Relaxed structures: CSe2

Hydrostatic pressure was applied to CSe2. The atoms and the lattice relaxed at each pressure.

CSe2 (P42/mnm), at 0.5 GPa, relaxed in r2SCAN+D4 (our DFT code):
{"group": "P4_2/mnm", "cell": {"a": 5.431, "c": 5.862}, "sites": [["C", "2b", 0, 0, 0.5], ["Se", "4g", 0.2198, 0.2198, 0.5]]}

CSe2 (P42/mnm), at 0.5 GPa, relaxed in optB88-vdW (CP2K):
{"group": "P4_2/mnm", "cell": {"a": 5.396, "c": 5.888}, "sites": [["C", "2b", 0, 0, 0.5], ["Se", "4g", 0.2238, 0.2238, 0.5]]}

CSe2 (P42/mnm), at 1 GPa, relaxed in LDA (Quantum ESPRESSO):
{"group": "P4_2/mnm", "cell": {"a": 5.124, "c": 5.448}, "sites": [["C", "2b", 0, 0, 0.5], ["Se", "4g", 0.233, 0.233, 0.5]]}

CSe2 (P42/mnm), at 1 GPa, relaxed in optB88-vdW (CP2K):
{"group": "P4_2/mnm", "cell": {"a": 5.292, "c": 5.845}, "sites": [["C", "2b", 0, 0, 0.5], ["Se", "4g", 0.228, 0.228, 0.5]]}

CSe2 (P42/mnm), at 1.5 GPa, relaxed in HSE06+D3 (VASP):
{"group": "P4_2/mnm", "cell": {"a": 5.281, "c": 5.942}, "sites": [["C", "2b", 0, 0, 0.5], ["Se", "4g", 0.2253, 0.2253, 0.5]]}

CSe2 (P42/mnm), at 1.5 GPa, relaxed in LDA (Quantum ESPRESSO):
{"group": "P4_2/mnm", "cell": {"a": 5.055, "c": 5.43}, "sites": [["C", "2b", 0, 0, 0.5], ["Se", "4g", 0.2361, 0.2361, 0.5]]}

CSe2 (P42/mnm), at 1.5 GPa, relaxed in r2SCAN+D4 (our DFT code):
{"group": "P4_2/mnm", "cell": {"a": 5.218, "c": 5.785}, "sites": [["C", "2b", 0, 0, 0.5], ["Se", "4g", 0.2285, 0.2285, 0.5]]}
